Crystal record: Eu2AgAuAs2 (P-6m2)

Eu2AgAuAs2 was derived from EuAuAs (P63/mmc) by making a 1 + 1 superlattice of Au and Ag (0001) planes.

How was it computed?
We optimised the atoms and lattice with plane-wave PBEsol in VASP, keeping the symmetry. We then ran the hybrid HSE06 (VASP) on the result. For comparison we relaxed it with the machine-learned potential SevenNet-0.

Computing times, on virtual CPUs of a shared Intel Xeon server
Method | k-points | One run
PBEsol (VASP) | 10×10×5 | 5.5 min on 16 CPUs
r2SCAN (VASP) | 10×10×5 | 6.4 min on 4 CPUs
HSE06 (VASP) | 8×8×4 | 29 min on 16 CPUs
SevenNet-0 | n/a | under 1 s on 1 CPU
One run is the wall time to compute the 6-atom cell from scratch, at fixed geometry with those k-points, plus any analysis of its bands, orbitals and charges, which differs between methods. HSE06 (VASP) takes its exact exchange from every second k-point along each axis.

PBEsol: Without U the 4f levels lie too near the Fermi level. HSE06: An open 4f shell can settle in one of several states. HSE06 tends to make a metal's bands too wide and its moments too large, so a GGA is often nearer to measurement. The spins were started parallel, and another order may lie lower. The k-mesh alone can make changes of about 3% in the density of states, so its trend here is hardly resolved.

Where are the atoms?
The crystal is hexagonal (P-6m2). Its primitive cell in JSON:
{"lattice_angstrom": [[4.4412, 0.0, 0.0], [-2.2206, 3.8462, 0.0], [0.0, 0.0, 7.8479]], "species": ["As", "As", "Eu", "Eu", "Ag", "Au"], "fractional": [[0.6667, 0.3333, 0.75], [0.3333, 0.6667, 0.25], [0.0, 0.0, 0.9991], [0.0, 0.0, 0.5009], [0.6667, 0.3333, 0.25], [0.3333, 0.6667, 0.75]]}

What is known of its stability?
At 0 K, SevenNet-0 finds no imaginary vibration in a supercell of 48 atoms.

What does the calculation predict?
Formation energy (eV/atom): PBEsol gives −0.888, SevenNet-0 gives −0.882
Spin moment per atom (μB): PBEsol gives 2.33, HSE06 gives 2.33
Volume per atom (Å³): PBEsol gives 22.34, SevenNet-0 gives 24.30
Bulk modulus (GPa): SevenNet-0 gives 57

It has no band gap in PBEsol, and the states at the Fermi level are mainly Eu f. It has none in HSE06 either.